Relaxed structures: HgBa2Ca2Cu3O8

In HgBa2Ca2Cu3O8, every Cu atom was replaced by Fe or Pd. Each began in the structure of HgBa2Ca2Cu3O8, and the atoms and the lattice relaxed within its symmetry.

HgBa2Ca2Pd3O8 (P4/mmm), held on the lattice of HgBa2Ca2Cu3O8, relaxed in PBEsol (VASP):
{"group": "P4/mmm", "cell": {"a": 3.841, "c": 15.96}, "sites": [["Ba", "2h", 0.5, 0.5, 0.1777], ["Ca", "2h", 0.5, 0.5, 0.3994], ["Hg", "1a", 0, 0, 0], ["O", "2e", 0, 0.5, 0.5], ["O", "2g", 0, 0, 0.1243], ["O", "4i", 0, 0.5, 0.2969], ["Pd", "1b", 0, 0, 0.5], ["Pd", "2g", 0, 0, 0.3187]]}
